Relaxed structures from a DFT study of interstitial N in TeO2 (P41212)

They can include metastable forms and reference structures, such as a clean host or a free molecule. Learned potentials proposed many of the starting structures, and made any amorphous part.

A periodic cell (NO64Te32, charge +1), relaxed in r2SCAN:
97
Lattice="0 9.6885 -7.7035 9.6885 0 -7.7035 -9.6885 0 -7.7035" pbc="T T T"
O -1.246 8.889 -20.582
O 1.2 7.933 -19.688
Te -0.183 9.462 -19.142
O -1.764 5.967 -18.71
O 4.185 8.424 -17.832
O -0.665 8.34 -17.725
Te -2.313 7.074 -17.289
Te 2.559 7.156 -17.328
O -3.643 5.503 -16.829
O 1.237 5.578 -16.831
O -1.229 6.499 -15.856
O 3.683 6.595 -15.921
Te -4.751 4.998 -15.379
Te 0.176 5.01 -15.383
Te 4.979 5.013 -15.404
O -3.133 3.712 -14.892
O 1.905 3.815 -14.886
O -3.099 8.535 -14.883
O 1.768 8.57 -14.883
O 6.626 8.591 -14.85
O -7.966 8.681 -14.775
N 0.729 1.385 -14.195
O -4.19 6.126 -13.982
O 0.665 6.167 -13.984
O 5.508 6.174 -14.03
Te -2.648 2.584 -13.469
Te -7.416 7.443 -13.457
Te -2.558 7.409 -13.469
Te 2.3 7.438 -13.473
Te 7.124 7.395 -13.473
Te 2.581 2.8 -13.447
O -0.095 1.5 -13.317
O -1.22 4.13 -12.978
O -6.126 4.206 -12.963
O 3.736 4.363 -13.01
O -6.088 9.007 -12.956
O -1.239 8.994 -12.993
O 3.602 9.017 -12.964
O 6.019 3.139 -12.055
O 1.389 3.269 -12.074
O -3.728 3.124 -12.035
O -3.67 7.949 -12.046
O 5.996 7.91 -12.044
O 1.188 7.97 -12.041
Te -0.131 4.713 -11.559
Te 4.737 9.536 -11.552
Te -0.117 9.569 -11.596
Te -5.027 4.738 -11.533
Te 9.55 4.695 -11.536
Te 4.815 4.779 -11.478
Te -4.969 9.548 -11.543
O -6.533 1.191 -11.068
O 3.106 1.16 -11.058
O -1.763 5.981 -11.051
O -1.765 1.079 -11.001
O -6.607 6.019 -11.04
O 3.161 6.027 -11.039
O -0.622 3.512 -10.193
O 4.187 3.596 -10.17
O -0.684 8.468 -10.164
O -5.579 3.608 -10.115
O 9.022 3.558 -10.133
O 4.179 8.44 -10.122
Te 7.409 2.265 -9.66
Te -7.105 2.28 -9.647
Te -2.266 2.27 -9.619
Te 2.56 2.273 -9.644
Te -2.33 7.088 -9.643
Te 2.589 7.141 -9.638
O -3.581 0.701 -9.093
O 1.256 0.685 -9.126
O 6.118 0.67 -9.118
O -3.586 5.517 -9.139
O 1.276 5.534 -9.13
O 8.567 1.636 -8.293
O -6.033 1.725 -8.207
O 3.69 1.739 -8.233
O -1.153 1.754 -8.196
O -1.171 6.597 -8.242
O 3.678 6.622 -8.191
Te 0.052 9.622 -7.988
Te -4.695 0.148 -7.68
Te 4.989 0.144 -7.703
Te 0.152 0.153 -7.683
Te 0.159 5.009 -7.708
O -3.091 3.727 -7.18
O 1.751 3.725 -7.179
O -4.177 1.299 -6.28
O 0.684 1.3 -6.289
O 5.469 1.299 -6.284
O 0.661 6.18 -6.318
Te -2.551 2.591 -5.777
Te 2.287 2.588 -5.775
O -1.248 4.175 -5.262
O 1.174 3.105 -4.342
O -1.766 1.171 -3.393
O 1.267 0.527 -1.565

A periodic cell (NO64Te32, charge +3), relaxed in r2SCAN:
97
Lattice="0 9.6885 -7.7035 9.6885 0 -7.7035 -9.6885 0 -7.7035" pbc="T T T"
O -1.358 9.052 -20.648
O 1.426 8.041 -20.254
N 2.32 8.681 -19.612
O -1.724 5.96 -18.736
O -0.702 8.426 -17.884
O 4.311 8.394 -17.621
Te -2.28 7.077 -17.326
Te 2.569 7.062 -17.249
O -3.565 5.473 -16.834
O 1.287 5.508 -16.811
O -1.131 6.583 -15.923
O 3.662 6.53 -15.819
Te -4.527 4.782 -15.379
Te 0.151 4.985 -15.385
O -7.751 8.441 -15.226
O -2.962 3.662 -14.932
O 1.743 3.686 -14.858
O 1.738 8.513 -14.929
O 6.505 8.497 -14.927
O -3.112 8.556 -14.874
Te -7.172 6.962 -14.253
O -4.189 6.086 -14.074
O 0.757 1.162 -14.038
O 5.534 6.043 -13.969
O 0.672 6.119 -13.985
Te 2.299 2.547 -13.469
Te 2.281 7.378 -13.517
Te 7.049 7.392 -13.482
Te -2.531 2.517 -13.446
Te -2.569 7.446 -13.443
O -1.265 4.103 -12.979
O -6.173 4.228 -13.005
O -1.266 8.998 -12.972
O 3.552 9.023 -12.981
O 3.614 4.096 -12.947
O -6.313 8.875 -12.573
O -3.728 3.091 -12.136
O -3.724 7.946 -12.052
O 1.173 7.917 -12.079
O 5.931 7.89 -12.056
O 1.15 2.999 -12.04
O 6.065 3.105 -12.004
Te -5.03 4.718 -11.574
Te -0.132 9.517 -11.553
Te -0.422 0.051 -11.483
Te -0.153 4.643 -11.55
Te 4.715 4.687 -11.534
Te 4.63 9.514 -11.521
Te 4.988 0.006 -11.058
O 3.053 5.957 -11.134
O -6.61 1.133 -11.048
O -1.94 1.167 -11.011
O -1.75 5.928 -11.043
O -6.566 6.018 -11.008
O 3.359 1.181 -10.861
O 9.068 3.534 -10.165
O -5.526 3.552 -10.177
O -0.679 8.384 -10.153
O -0.734 3.502 -10.145
O 4.201 3.616 -10.066
O 4.031 8.351 -10.133
Te 2.391 7.14 -9.853
Te 7.525 2.346 -9.675
Te -7.12 2.279 -9.635
Te 2.595 2.328 -9.553
Te -2.305 7.048 -9.638
Te -2.397 2.334 -9.524
O 1.096 5.391 -9.326
O 5.92 0.626 -9.223
O -8.481 0.695 -9.204
O -3.626 0.681 -9.083
O 1.252 0.719 -9.131
O -3.615 5.485 -9.119
O 3.368 6.418 -8.294
O 8.497 1.641 -8.217
O -6.029 1.723 -8.202
O -1.225 1.746 -8.203
O -1.19 6.488 -8.217
O 3.653 1.786 -8.098
Te 0.05 4.849 -7.878
Te -9.532 0.113 -7.763
Te 0.161 0.133 -7.712
Te -4.713 4.934 -7.685
Te 4.9 0.087 -7.636
Te -4.702 0.157 -7.637
O 1.732 3.646 -7.281
O -3.095 3.63 -7.208
O 0.809 6.063 -6.557
O 5.57 1.269 -6.351
O 0.682 1.257 -6.298
O -4.205 1.281 -6.213
Te -2.564 2.533 -5.759
Te 2.262 2.558 -5.815
O -1.254 4.192 -5.314
O 1.126 3.105 -4.405
Te -0.124 4.69 -3.905
O -1.76 1.123 -3.336

A periodic cell (NO64Te32, charge -2, atomic moments summing to 0.8 μB), relaxed in r2SCAN:
97
Lattice="0 9.6885 -7.7035 9.6885 0 -7.7035 -9.6885 0 -7.7035" pbc="T T T"
O -1.297 9.095 -20.686
O 1.079 7.91 -19.807
Te -0.159 9.579 -19.257
Te 4.705 9.55 -19.235
O -1.822 6.034 -18.734
O -0.733 8.439 -17.871
O 4.164 8.441 -17.81
O -5.503 8.561 -17.813
Te -2.323 7.139 -17.3
Te 2.566 7.153 -17.302
O -3.546 5.532 -16.76
O 1.274 5.496 -16.804
O -5.962 6.638 -15.924
O -1.138 6.606 -15.937
O 3.655 6.632 -15.9
Te -4.743 5.021 -15.4
Te 0.151 5.004 -15.391
O 6.675 8.59 -14.959
O -3.134 3.671 -14.899
O -7.909 8.522 -14.89
O -3.14 8.515 -14.88
O 1.737 8.535 -14.893
O 1.776 3.776 -14.718
O 5.696 6.152 -14.222
O 0.652 1.238 -14.078
O -4.172 6.11 -13.961
O 0.624 6.164 -13.987
Te -2.579 2.582 -13.483
N 5.208 3.878 -13.495
Te -7.422 7.407 -13.474
Te -2.568 7.401 -13.462
Te 2.271 7.422 -13.466
Te 7.168 7.47 -13.523
Te 2.169 2.519 -13.36
O -6.202 4.213 -12.966
O -1.386 4.256 -12.95
O 3.542 9.051 -12.968
O -6.163 9.014 -12.899
O -1.31 9.022 -12.941
O 5.954 7.979 -12.163
O 0.762 2.836 -12.123
O -3.761 3.078 -12.113
O 3.037 3.907 -12.138
O 1.136 7.99 -12.081
O -3.705 7.9 -12.048
Te -0.132 4.65 -11.593
Te -5.025 4.736 -11.59
Te 9.449 4.754 -11.6
Te -0.153 9.606 -11.575
Te 4.706 9.591 -11.591
O 6.041 2.826 -11.522
Te 4.763 4.438 -11.503
O -6.616 1.228 -11.098
O -1.709 1.187 -11.053
O -1.583 6.155 -11.127
O 3.187 1.204 -10.988
O -6.582 6.033 -11.032
O 3.156 6.199 -11.05
O -5.533 3.596 -10.183
O 8.953 3.605 -10.2
O -0.767 3.699 -10.097
O -0.59 8.51 -10.11
O 4.214 3.56 -9.79
Te 7.355 2.292 -9.654
Te -2.243 7.169 -9.685
Te -7.13 2.291 -9.637
Te -2.294 2.3 -9.621
Te 2.63 2.334 -9.571
Te 2.572 7.198 -9.634
O -3.548 5.64 -9.346
O 1.244 0.636 -9.157
O 6.01 0.709 -9.157
O -8.368 0.678 -9.148
O -3.545 0.661 -9.08
O 1.293 5.55 -9.146
O 8.558 1.662 -8.276
O -5.962 1.77 -8.261
O -1.122 1.751 -8.261
O -1.151 6.59 -8.245
O 3.579 1.642 -8.089
Te -9.574 0.135 -7.787
Te -4.525 4.903 -7.844
Te 0.141 5.001 -7.762
Te -4.729 0.127 -7.723
Te 0.129 0.139 -7.745
Te 4.976 0.11 -7.698
O -2.876 3.705 -7.641
O 1.765 3.667 -7.269
O -4.238 1.242 -6.286
O 5.535 1.224 -6.288
O 0.663 1.272 -6.332
O 0.683 6.078 -6.317
Te 2.229 2.577 -5.801
Te -2.815 2.765 -5.798
O -1.461 4.324 -5.273
O 1.018 3.157 -4.474
O -1.756 1.135 -3.32

A periodic cell (NO64Te32, atomic moments summing to 0.8 μB), relaxed in r2SCAN:
97
Lattice="0 9.6885 -7.7035 9.6885 0 -7.7035 -9.6885 0 -7.7035" pbc="T T T"
O -1.265 8.868 -20.576
O 1.202 7.934 -19.763
Te -0.185 9.503 -19.176
O -1.76 5.956 -18.734
O 4.167 8.405 -17.864
O -0.678 8.327 -17.762
Te 2.544 7.139 -17.355
Te -2.283 7.085 -17.313
O 1.217 5.556 -16.862
O -3.637 5.484 -16.844
O -1.224 6.483 -15.873
O 3.655 6.58 -15.94
Te -4.734 4.978 -15.4
Te 0.184 4.969 -15.402
Te 4.966 5.003 -15.406
O -3.133 3.704 -14.903
O 1.92 3.819 -14.93
O -7.924 8.547 -14.903
O -3.092 8.53 -14.895
O 1.761 8.549 -14.883
O 6.611 8.592 -14.839
N 0.777 1.38 -14.073
O -4.185 6.112 -13.998
O 0.667 6.136 -14.006
O 5.493 6.172 -14.039
Te -2.633 2.575 -13.478
Te 2.511 2.728 -13.497
Te -7.4 7.4 -13.488
Te -2.564 7.393 -13.485
Te 2.295 7.402 -13.485
Te 7.12 7.39 -13.475
O -0.172 1.516 -13.209
O -1.247 4.149 -12.997
O -6.119 4.179 -12.97
O 3.734 4.335 -13.031
O -6.086 9.002 -12.998
O -1.249 8.985 -12.992
O 3.589 8.993 -12.967
O 6.031 3.119 -12.057
O 1.396 3.3 -12.091
O -3.676 7.942 -12.065
O 1.179 7.934 -12.062
O -3.717 3.129 -12.035
O 5.98 7.888 -12.043
Te -0.136 4.693 -11.579
Te -4.987 9.54 -11.566
Te -0.134 9.53 -11.574
Te 4.729 9.518 -11.563
Te -5.015 4.72 -11.546
Te 4.787 4.764 -11.514
O 3.083 1.137 -11.072
O -6.549 1.179 -11.083
O -6.622 6 -11.06
O -1.795 1.061 -11.001
O -1.78 5.954 -11.038
O 3.151 6.018 -11.048
O -0.624 3.479 -10.221
O 9.025 3.546 -10.155
O 4.164 3.574 -10.198
O -0.679 8.397 -10.17
O -5.57 3.596 -10.127
O 4.164 8.443 -10.124
Te -7.114 2.274 -9.665
Te 2.569 2.279 -9.663
Te -2.27 2.264 -9.625
Te 7.416 2.255 -9.645
Te -2.305 7.095 -9.64
Te 2.576 7.129 -9.64
O -3.587 0.696 -9.103
O 1.271 0.676 -9.099
O 6.122 0.66 -9.113
O -3.598 5.52 -9.132
O 1.277 5.511 -9.136
O 3.704 1.746 -8.259
O 8.562 1.695 -8.255
O -6.033 1.718 -8.227
O -1.152 1.749 -8.204
O -1.165 6.578 -8.232
O 3.681 6.602 -8.212
Te -9.551 0.041 -7.839
Te -4.697 0.134 -7.692
Te 0.157 0.141 -7.682
Te 4.981 0.139 -7.706
Te 0.154 4.986 -7.717
O -3.1 3.713 -7.182
O 1.745 3.696 -7.189
O -4.175 1.281 -6.291
O 0.676 1.277 -6.272
O 5.438 1.294 -6.29
O 0.673 6.126 -6.313
Te -2.553 2.579 -5.782
Te 2.285 2.566 -5.781
O -1.242 4.16 -5.281
O 1.18 3.099 -4.353
Te -0.142 4.696 -3.846
O -1.754 1.135 -3.363
O 1.268 0.571 -1.529

A periodic cell (NO64Te32, charge +2, atomic moments summing to 0.8 μB), relaxed in r2SCAN:
97
Lattice="0 9.6885 -7.7035 9.6885 0 -7.7035 -9.6885 0 -7.7035" pbc="T T T"
O -1.249 8.971 -20.735
O 1.151 7.944 -19.75
Te -0.168 9.544 -19.291
O -1.738 6.001 -18.733
O -0.698 8.448 -17.86
O 4.179 8.403 -17.85
Te 2.577 7.111 -17.313
Te -2.246 7.152 -17.325
O -3.548 5.529 -16.785
O 1.295 5.534 -16.804
O -1.109 1.775 -15.934
O -1.112 6.639 -15.897
O 3.693 6.606 -15.886
Te 0.161 0.144 -15.382
Te -4.707 4.976 -15.426
Te 0.166 4.998 -15.386
O -3.137 3.698 -14.876
O 1.759 3.699 -14.892
O 6.58 8.486 -14.909
O -7.936 8.563 -14.877
O -3.069 8.54 -14.837
Te -0.016 9.488 -14.8
O 1.664 8.538 -14.668
O 0.678 1.294 -13.971
O -4.229 6.118 -13.965
O 5.533 6.056 -13.971
O 0.703 6.109 -13.945
Te -2.509 2.562 -13.513
Te 2.256 2.572 -13.468
Te -2.667 7.287 -13.496
Te -7.417 7.424 -13.472
Te 7.156 7.397 -13.48
Te 2.356 7.314 -13.326
O -1.246 4.256 -13.08
O -6.053 4.082 -12.971
O 3.623 4.195 -12.971
O -6.125 9.029 -12.952
O -0.996 8.917 -12.937
O 3.604 8.948 -12.947
O 6.048 3.132 -12.094
O 1.162 3.171 -12.058
O 6.033 7.927 -12.056
O -3.667 7.971 -12.063
O -3.548 3.097 -11.993
O 1.283 7.853 -11.897
Te 9.555 4.72 -11.554
Te -0.179 4.777 -11.623
Te 4.798 4.772 -11.643
Te -4.983 9.538 -11.55
Te -5.012 4.723 -11.529
Te 4.727 9.513 -11.54
Te -0.028 9.585 -11.405
O -1.879 1.145 -11.246
O -1.773 6.085 -11.114
O -6.572 1.147 -11.038
O 3.096 1.169 -10.969
O -6.592 5.972 -11.035
O 3.161 5.99 -11.043
O -0.902 3.648 -10.3
O 4.317 3.609 -10.174
O -5.48 3.555 -10.137
O 9.032 3.583 -10.142
O -0.654 8.438 -10.067
O 4.189 8.402 -10.121
Te -2.435 2.357 -9.929
Te 7.472 2.279 -9.658
Te 2.803 2.477 -9.659
Te -7.11 2.271 -9.623
Te -2.292 7.139 -9.635
Te 2.585 7.113 -9.622
N 0.186 1.423 -9.419
O -3.6 5.532 -9.156
O 6.191 0.644 -9.118
O -8.393 0.671 -9.093
O -3.508 0.679 -9.092
O 1.296 5.468 -9.132
O -0.944 1.66 -8.663
O 1.062 0.747 -8.638
O -5.971 1.748 -8.211
O 3.809 1.821 -8.224
O -1.161 6.556 -8.243
O 3.7 6.574 -8.201
Te -4.681 0.174 -7.707
Te 5.06 0.154 -7.701
Te -4.691 4.973 -7.716
Te 0.142 4.994 -7.715
O -3.047 3.684 -7.26
O 1.704 3.64 -7.148
O 5.599 1.249 -6.253
O -4.15 1.292 -6.283
O 0.674 6.13 -6.314
O 0.501 1.228 -6.013
Te -2.547 2.586 -5.817
Te 2.277 2.561 -5.731
O -1.227 4.156 -5.278
O 1.224 3.142 -4.289
O -1.65 1.143 -3.378

A periodic cell (NO32Te16, charge -3), relaxed in r2SCAN:
49
Lattice="-9.6885 0 0 0 -9.6885 0 -4.8443 -4.8443 7.7035" pbc="T T T"
Te -9.282 -9.219 0.004
Te -4.707 -4.705 0.003
Te -9.585 -4.62 0.093
O -3.093 -5.986 0.526
O -7.805 -1.016 0.543
O -3.021 -1.101 0.609
O -4.231 -8.368 1.267
O -9.257 -3.189 1.314
O -8.23 -5.469 1.36
O -4.132 -3.554 1.366
O -9.33 -8.389 1.91
Te -7.691 -7.212 1.95
Te -2.554 -7.2 1.864
Te -7.476 -2.274 1.909
Te -2.487 -2.267 1.995
O -5.891 -5.59 2.297
O -6.093 -10.409 2.433
O -10.834 -5.706 2.373
O -11.003 -10.396 2.606
O -3.752 -11.48 3.312
O -3.579 -6.639 3.341
O -8.49 -11.391 3.377
O -8.505 -6.644 3.709
Te -4.896 -5.025 3.737
Te -9.841 -5.02 3.839
Te -5.013 -9.874 3.858
Te -9.835 -9.768 3.966
O -11.407 -3.688 4.017
O -6.553 -3.69 4.294
O -6.637 -8.63 4.359
O -11.454 -8.466 4.38
O -5.532 -6.189 5.091
O -5.565 -10.993 5.251
O -10.538 -6.005 5.311
O -10.361 -10.816 5.386
Te -12.079 -12.51 5.73
Te -7.174 -12.338 5.725
Te -7.116 -7.369 5.682
Te -12.024 -7.4 5.817
O -13.211 -4.471 5.822
O -8.422 -8.981 6.316
O -8.153 -4.425 6.279
O -13.157 -9.124 6.437
O -10.464 -13.071 6.565
O -5.947 -7.955 7.04
O -6.027 -12.692 7.169
O -10.836 -7.899 7.188
Te -9.462 -4.791 7.614
N -12.875 -12.579 7.664

A periodic cell (NO32Te16, charge +1), relaxed in r2SCAN:
49
Lattice="-9.6885 0 0 0 -9.6885 0 -4.8443 -4.8443 7.7035" pbc="T T T"
Te -4.634 -9.575 0.026
Te -4.668 -4.75 0.001
O -2.897 -6.261 0.407
O -7.97 -6.015 0.481
O -3.119 -1.292 0.477
O -7.875 -1.209 0.461
O -8.881 -8.47 1.355
O -3.879 -8.547 1.439
O -8.986 -3.57 1.42
O -4.051 -3.745 1.455
Te -2.155 -7.448 1.663
Te -7.411 -7.07 1.937
Te -7.424 -2.288 1.956
Te -2.567 -2.326 1.971
O -11.04 -10.319 2.479
O -6.18 -10.304 2.488
O -11.009 -5.58 2.472
O -6.453 -5.261 2.54
O -4.387 -6.603 3.124
O -3.784 -11.514 3.322
O -8.632 -11.433 3.284
O -8.66 -6.713 3.307
N -3.178 -6.716 3.374
Te -9.82 -5.044 3.842
Te -9.834 -9.847 3.852
Te -5.004 -9.824 3.876
Te -5.361 -4.689 3.971
O -11.418 -8.526 4.382
O -6.491 -8.4 4.384
O -11.358 -3.69 4.371
O -6.791 -3.45 4.354
O -10.338 -10.936 5.307
O -5.565 -10.878 5.327
O -10.306 -6.11 5.331
O -5.768 -5.853 5.398
Te -11.913 -12.293 5.807
Te -11.887 -7.416 5.828
Te -7.157 -7.401 5.834
Te -7.226 -12.091 5.927
O -13.184 -4.241 6.245
O -8.313 -9.126 6.333
O -13.224 -8.984 6.293
O -8.378 -4.121 6.332
O -5.945 -12.821 7.092
O -10.794 -12.806 7.245
O -10.725 -8.043 7.215
O -5.944 -7.887 7.193
Te -14.267 -14.479 7.676
Te -14.374 -9.509 7.684

A periodic cell (NO32Te16, charge +1), relaxed in r2SCAN:
49
Lattice="-9.6885 0 0 0 -9.6885 0 -4.8443 -4.8443 7.7035" pbc="T T T"
Te -4.721 -9.545 0.048
Te -9.476 -4.664 0.027
Te -4.718 -4.677 0.02
O -3.063 -5.953 0.535
O -3.075 -1.086 0.543
O -7.658 -5.583 0.603
O -8.002 -1.013 0.608
O -8.768 -7.786 0.978
O -4.141 -3.482 1.343
N -9.077 -8.916 1.387
O -4.199 -8.353 1.409
O -9.13 -3.389 1.374
Te -2.558 -7.101 1.939
Te -7.451 -2.256 1.939
Te -2.574 -2.287 1.919
Te -7.067 -6.728 1.995
O -10.94 -10.385 2.432
O -10.838 -5.576 2.435
O -5.906 -5.232 2.442
O -6.068 -10.449 2.451
O -3.647 -11.466 3.386
O -8.504 -11.444 3.429
O -3.624 -6.533 3.38
O -8.312 -6.415 3.375
Te -9.853 -9.889 3.879
Te -5.005 -9.893 3.906
Te -9.8 -4.971 3.886
Te -4.833 -4.874 4.009
O -6.665 -8.658 4.326
O -11.457 -8.595 4.379
O -11.518 -3.829 4.435
O -6.567 -3.726 4.428
O -5.561 -6.18 5.142
O -10.252 -6.22 5.219
O -10.447 -11.072 5.264
O -5.492 -11.025 5.34
Te -7.216 -7.548 5.731
Te -11.982 -12.285 5.77
Te -7.147 -12.311 5.824
Te -11.931 -7.407 5.754
O -8.502 -9.081 6.216
O -13.554 -4.399 6.174
O -13.311 -8.914 6.258
O -8.54 -4.137 6.26
O -10.984 -12.87 7.245
O -6.103 -8.088 7.152
O -10.847 -7.955 7.201
O -6.133 -13.07 7.255
Te -5.048 -5.111 7.437

A periodic cell (NO64Te32, charge +3), relaxed in r2SCAN:
97
Lattice="0 9.6885 -7.7035 9.6885 0 -7.7035 -9.6885 0 -7.7035" pbc="T T T"
O -1.345 9.089 -20.792
O 1.058 8.097 -19.788
O -0.916 8.755 -17.996
O 4.155 8.47 -17.833
O -5.48 8.477 -17.73
Te -2.506 6.925 -17.327
Te 2.59 7.141 -17.262
O 1.32 5.544 -16.782
Te -0.376 9.575 -16.273
O -1.17 6.631 -16.039
O 3.745 6.63 -15.869
Te -4.746 4.956 -15.362
Te 0.183 4.992 -15.375
Te 4.966 4.987 -15.4
O -3.182 3.668 -14.912
O 1.718 3.671 -14.908
O -7.94 8.536 -14.916
O 6.509 8.47 -14.904
O -3.047 8.601 -14.939
O 1.721 8.502 -14.65
O -4.141 6.141 -14.059
O 0.645 1.233 -14.004
O 0.668 6.115 -13.957
O 5.532 6.036 -13.93
Te -2.633 2.575 -13.467
Te 2.249 2.555 -13.48
Te 7.109 7.399 -13.469
Te -2.537 7.474 -13.506
Te -7.438 7.482 -13.448
O -1.356 4.185 -12.97
O 3.532 4.177 -12.964
O -6.115 4.445 -12.972
Te 2.43 7.162 -12.998
O -6.148 9.036 -12.97
O -1.256 9.032 -12.954
O 3.585 8.797 -12.795
O 1.105 3.099 -12.087
O 5.959 3.061 -12.078
O -3.797 3.177 -12.091
O -3.714 7.962 -12.111
O 6.023 7.913 -12.014
O 1.104 7.838 -11.88
Te -0.13 0.051 -11.832
Te 4.747 4.595 -11.602
Te -0.221 4.74 -11.582
Te 9.515 4.698 -11.553
Te -4.989 9.556 -11.569
Te -4.948 4.858 -11.477
Te 4.748 9.529 -11.484
Te -0.21 9.554 -11.48
O -1.88 1.378 -11.251
O -6.53 1.199 -11.053
O 3.11 1.225 -11.142
O 7.875 5.971 -11.081
O -1.773 6.058 -11.063
O 3.044 6.213 -11.134
O -6.585 6.087 -11.027
O -5.545 3.681 -10.156
O -0.78 3.642 -10.144
O 4.046 3.613 -10.144
O 9.018 3.554 -10.145
O -0.754 8.46 -10.054
Te -2.415 2.417 -9.794
Te 2.525 2.272 -9.697
Te -7.131 2.284 -9.64
Te 7.406 2.285 -9.613
Te -2.324 7.138 -9.613
O 1.114 0.47 -9.521
Te 2.518 7.212 -9.546
O -3.592 0.713 -9.19
O 6.093 5.353 -9.152
O -8.419 0.684 -9.142
O 6.113 0.691 -9.082
O -3.598 5.5 -9.126
O 1.284 5.58 -9.109
O -1.177 1.641 -8.482
O 3.553 1.638 -8.269
O 3.724 6.572 -8.264
O -5.982 1.773 -8.237
O 8.546 1.753 -8.218
O -1.19 6.59 -8.206
Te -9.58 0.143 -7.76
Te -4.709 0.177 -7.751
Te 4.975 0.116 -7.701
Te 0.122 5.048 -7.702
O -3.07 3.664 -7.231
O 1.693 3.641 -7.144
N 1.284 0.015 -6.849
O -4.178 1.296 -6.315
O 5.431 1.253 -6.265
O 0.641 6.136 -6.267
O 1.384 0.611 -5.778
Te -2.585 2.534 -5.82
Te 2.522 2.845 -5.673
O -1.27 4.104 -5.257
O 1.226 3.151 -4.349
O -1.777 1.155 -3.345

A periodic cell (NO64Te32, charge +3), relaxed in r2SCAN:
97
Lattice="0 9.6885 -7.7035 9.6885 0 -7.7035 -9.6885 0 -7.7035" pbc="T T T"
O -1.371 8.99 -20.613
O 1.086 7.915 -19.795
Te -0.177 9.48 -19.243
O -1.766 6.081 -18.758
O -0.69 8.417 -17.777
O 4.122 8.467 -17.842
Te -2.325 7.191 -17.359
Te 2.572 7.118 -17.335
O -3.522 5.54 -16.816
O 1.292 5.456 -16.787
O -5.932 6.612 -15.942
O -1.157 6.641 -15.9
O 3.718 6.598 -15.938
Te -0.011 5.119 -15.481
Te -4.671 4.983 -15.408
Te 4.953 4.965 -15.34
O 1.341 2.664 -14.987
O -3.042 3.696 -14.914
O -3.09 8.507 -14.872
O 1.724 8.542 -14.922
O 6.549 8.47 -14.911
O -7.971 8.619 -14.913
N 0.733 1.615 -14.673
O 0.756 5.995 -14.026
O -4.136 6.093 -13.978
O 5.436 6.083 -13.924
O 0.443 1.471 -13.471
Te -2.575 2.57 -13.47
Te -7.47 7.449 -13.536
Te -2.552 7.372 -13.498
Te 2.295 7.481 -13.488
Te 7.11 7.406 -13.446
O -6.151 4.189 -12.971
O 3.585 9.036 -12.994
O -1.219 4.13 -12.911
O -1.33 8.982 -12.933
O -6.184 9.103 -12.89
O 3.685 4.087 -12.788
Te 2.653 2.466 -12.664
O -3.732 3.102 -12.091
O -3.753 7.85 -12.065
O 1.12 8.008 -12.088
O 6.029 3.142 -11.982
O 5.954 7.897 -12.032
O 1.329 3.289 -11.671
Te -0.112 9.644 -11.672
Te -5.005 4.722 -11.573
Te -4.856 9.41 -11.602
Te 4.732 9.566 -11.586
Te -0.202 4.815 -11.491
Te 4.841 4.855 -11.403
O -6.506 1.252 -11.186
O -6.588 6.011 -11.057
O 3.196 6.086 -11.078
O -1.7 1.215 -11.031
O 3.168 1.552 -11.012
O -1.806 6.096 -11.048
O -5.529 3.613 -10.135
O 8.923 3.627 -10.148
O -0.754 3.728 -10.059
O 4.151 8.52 -10.125
O -0.665 8.654 -10.081
O 4.241 3.788 -9.986
Te -7.057 2.28 -9.712
Te 7.325 2.275 -9.748
Te -2.291 2.299 -9.613
Te 2.627 7.166 -9.628
Te -2.432 7.045 -9.548
Te 2.518 2.524 -9.364
O 6.106 0.621 -9.179
O -3.488 0.655 -9.065
O 1.356 0.845 -9.08
O -3.567 5.483 -9.066
O 1.302 5.524 -9.115
O 8.54 1.561 -8.475
O -5.938 1.712 -8.314
O -1.14 6.627 -8.254
Te -0.014 9.575 -8.284
O -1.108 1.832 -8.208
O 3.773 1.843 -8.175
Te 5.001 0.143 -7.727
Te -4.707 0.176 -7.707
Te 0.147 0.24 -7.736
Te 0.137 5.002 -7.73
O -3.16 3.714 -7.153
O 1.74 3.655 -7.185
O 5.572 1.237 -6.302
O 0.68 6.131 -6.32
O -4.223 1.289 -6.245
O 0.651 1.265 -6.247
Te -2.58 2.591 -5.74
Te 2.301 2.577 -5.726
O -1.28 4.19 -5.277
O 1.147 3.118 -4.331
Te -0.154 4.704 -3.861
O -1.816 1.233 -3.505
O 1.323 0.512 -1.723

A periodic cell (NO32Te16, charge +3), relaxed in r2SCAN:
49
Lattice="-9.6885 0 0 0 -9.6885 0 -4.8443 -4.8443 7.7035" pbc="T T T"
Te -9.534 -9.494 0.016
O -7.89 -5.888 0.467
O -7.925 -1.061 0.496
O -3.109 -0.959 0.507
O -2.728 -5.896 1.061
O -4.234 -8.304 1.268
O -9.005 -3.474 1.342
O -4.234 -3.412 1.274
O -9.057 -8.297 1.394
N -1.836 -5.201 1.584
Te -7.407 -2.267 1.847
Te -2.619 -2.216 1.846
Te -7.417 -7.041 1.906
Te -2.579 -7.829 2.259
O -10.92 -10.343 2.446
O -6.126 -10.349 2.417
O -6.03 -5.492 2.382
O -10.956 -5.816 2.562
O -8.505 -11.5 3.346
O -3.689 -11.426 3.316
O -8.442 -6.487 3.39
O -3.648 -6.912 3.481
Te -9.699 -9.923 3.829
Te -5.024 -9.833 3.838
Te -5.019 -4.978 3.865
O -11.451 -8.456 4.234
Te -9.559 -4.812 4.231
O -6.553 -3.713 4.345
O -6.606 -8.628 4.392
O -11.313 -3.741 4.428
O -5.526 -6.141 5.241
O -5.462 -11.016 5.275
O -10.331 -10.917 5.291
O -10.296 -6.148 5.288
Te -12.087 -7.309 5.63
Te -7.021 -12.174 5.718
Te -7.12 -7.419 5.745
Te -11.973 -12.254 5.766
O -13.293 -8.905 6.123
O -8.673 -4.25 6.058
O -13.346 -4.071 6.242
O -8.431 -9.021 6.279
O -10.964 -7.962 7.082
O -10.906 -12.819 7.219
O -6.165 -12.807 7.239
O -6.021 -7.94 7.188
Te -14.322 -9.441 7.622
Te -9.723 -9.357 7.59
Te -9.684 -14.435 7.67
